ScAlSn (I4/mmm)

ScAlSn was modelled from ScAlGe (I4/mmm) by replacing Ge by Sn.

Method
We optimised the atoms and lattice with plane-wave r2SCAN in our DFT code, keeping the symmetry. For comparison we relaxed it with PBEsol (our DFT code).

Computing times, on virtual CPUs of a shared Intel Xeon server
Method | k-points | One run
r2SCAN (our DFT code) | 10×10×10 | 1.7 min on 1 CPU
PBEsol (our DFT code) | 10×10×10 | 65 s on 1 CPU
r2SCAN+rVV10 (VASP) | 10×10×10 | not given
HSE06 (our DFT code) | 8×8×8 | 1.8 min on 6 CPUs
One run is the wall time to compute the 6-atom cell from scratch, at fixed geometry with those k-points, plus any analysis of its bands, orbitals and charges, which differs between methods.

The plasma energy is the unscreened one, from the bands' slopes on the Fermi surface, which was sampled on a fine grid of its own, and not on the k-mesh. It is not the plasmon's energy, which is shifted by transitions between bands. Among metals that have been measured, Drude fits to optical data mostly come within 10% of such values for simple and noble metals. They are up to about 40% lower for transition metals and their compounds, and lower still for strongly correlated ones. The mean over directions is a root mean square. The product ρλ of resistivity and mean free path follows from the Fermi surface alone, which was sampled on a fine grid of its own, and not on the k-mesh. It assumes one mean free path λ for all electrons, and gives neither ρ nor λ by itself. The smaller it is, the less resistivity a thin film's or wire's surfaces add. As a guide to real films it is rough: among metals that have been measured, fits to resistivity against thickness match it for some, and are larger for most, at times tenfold. The mean over directions is a harmonic one.

Properties
Property | Method and value
Formation energy (eV/atom) | r2SCAN gives −0.486, PBEsol gives −0.501
Volume per atom (Å³) | r2SCAN gives 21.00, PBEsol gives 20.53
Drude plasma energy (mean over directions), in eV | r2SCAN gives 3.63, PBEsol gives 3.64
Resistivity times mean free path, ρλ (mean over directions), in 10⁻¹⁶ Ω m² | r2SCAN gives 19.7, PBEsol gives 18.3

It has no band gap in r2SCAN, and the states at the Fermi level are mainly Sc d and Sn p. It has none in HSE06 either.

Stability
At 0 K, PBEsol finds almost no stiffness against one strain, though PBEsol in the program VASP finds no imaginary vibration at the zone centre.

Structure
The crystal is tetragonal, I4/mmm (No. 139), with a = 4.201 Å, c = 14.278 Å. Its sites are Al 4c (0, 1/2, 0); Sc 4e (0, 0, 0.1459); Sn 4e (0, 0, 0.3522).